Relaxed structures: Ga6PAs5

In Ga6PAs5, every Ga atom was replaced by Al or In. Each began in the structure of Ga6PAs5, and the atoms and the lattice relaxed within its symmetry.

In6PAs5 (P3m1), relaxed in LDA (Quantum ESPRESSO):
{"group": "P3m1", "cell": {"a": 4.239, "c": 20.771}, "sites": [["As", "1a", 0, 0, 0.0419], ["As", "1b", "1/3", "2/3", 0.3781], ["As", "1b", "1/3", "2/3", 0.8736], ["As", "1c", "2/3", "1/3", 0.2101], ["As", "1c", "2/3", "1/3", 0.7055], ["In", "1a", 0, 0, 0.1674], ["In", "1a", 0, 0, 0.6627], ["In", "1b", "1/3", "2/3", 0.5039], ["In", "1b", "1/3", "2/3", 0.9991], ["In", "1c", "2/3", "1/3", 0.3356], ["In", "1c", "2/3", "1/3", 0.8309], ["P", "1a", 0, 0, 0.5411]]}

Al6PAs5 (P3m1), held on the lattice of Ga6PAs5, relaxed in LDA (Quantum ESPRESSO):
{"group": "P3m1", "cell": {"a": 3.942, "c": 19.289}, "sites": [["Al", "1a", 0, 0, 0.1675], ["Al", "1a", 0, 0, 0.6627], ["Al", "1b", "1/3", "2/3", 0.504], ["Al", "1b", "1/3", "2/3", 0.9992], ["Al", "1c", "2/3", "1/3", 0.3357], ["Al", "1c", "2/3", "1/3", 0.831], ["As", "1a", 0, 0, 0.0417], ["As", "1b", "1/3", "2/3", 0.3782], ["As", "1b", "1/3", "2/3", 0.8735], ["As", "1c", "2/3", "1/3", 0.21], ["As", "1c", "2/3", "1/3", 0.7053], ["P", "1a", 0, 0, 0.5412]]}
